Monoclinic HfSi6C3Ge4 from first principles

HfSi6C3Ge4 was built from SnSi6C3Ge4 (Cm; itself made from SiGe by substitution) by replacing Sn by Hf.

How was it computed?
The geometry is from PBEsol (VASP, 520 eV cutoff) under symmetry constraints. Values from the machine-learned potential SevenNet-0 follow a separate relaxation.

Computing times, on virtual CPUs of a shared Intel Xeon server
Method | k-points | One run
PBEsol (VASP) | 10×10×2 | not given
MS1 (VASP) | 10×10×2 | not given
r2SCAN (GPAW) | 10×10×2 | 4.7 min on 8 CPUs
SevenNet-0 | n/a | under 1 s on 1 CPU
One run is the wall time to compute the 14-atom cell from scratch, at fixed geometry with those k-points, plus any analysis of its bands, orbitals and charges, which differs between methods.

A machine-learned potential finds that this structure, once disturbed, distorts and gains at least 15 meV per atom. The formation energy's elemental references include diamond-cubic C. The density of states is a broadened average over interpolated bands, and can be 20% or more from the value at the Fermi level itself.

What does the calculation predict?
Formation energy (eV/atom): PBEsol gives 0.034, SevenNet-0 gives 0.021
Volume per atom (Å³): PBEsol gives 15.01, SevenNet-0 gives 14.99
Bulk modulus (GPa): SevenNet-0 gives 112
Density of states within 0.4 eV of E_F (states/eV per atom): PBEsol gives 0.23

It has no band gap in PBEsol. The tight-binding model GFN1-xTB has no result, as it failed a test of convergence.

What is known of its stability?
At 0 K, SevenNet-0 finds it unstable, with imaginary vibration in a supercell of 56 atoms (down to 114i cm⁻¹). In PBEsol it is unstable against its elements.

Where are the atoms?
The crystal is monoclinic, Cm (No. 8), with a = 10.924 Å, b = 3.058 Å, c = 12.591 Å, β = 92.5°. Its sites are C 2a (0.5394, 0, 0.0722), 2a (0.8095, 0, 0.9674), 2a (0.0775, 0, 0.8710); Si 2a (0.9849, 0, 0.9941), 2a (0.4903, 0, 0.2150), 2a (0.2505, 0, 0.8901), 2a (0.7120, 0, 0.0868), 2a (0.2345, 0, 0.4080), 2a (0.5447, 0, 0.7844); Ge 2a (0.0183, 0, 0.3736), 2a (1/3, 0, 0.7214), 2a (0.2770, 0, 0.2240), 2a (0.6067, 0, 0.5975); Hf 2a (0.8713, 0, 0.5443).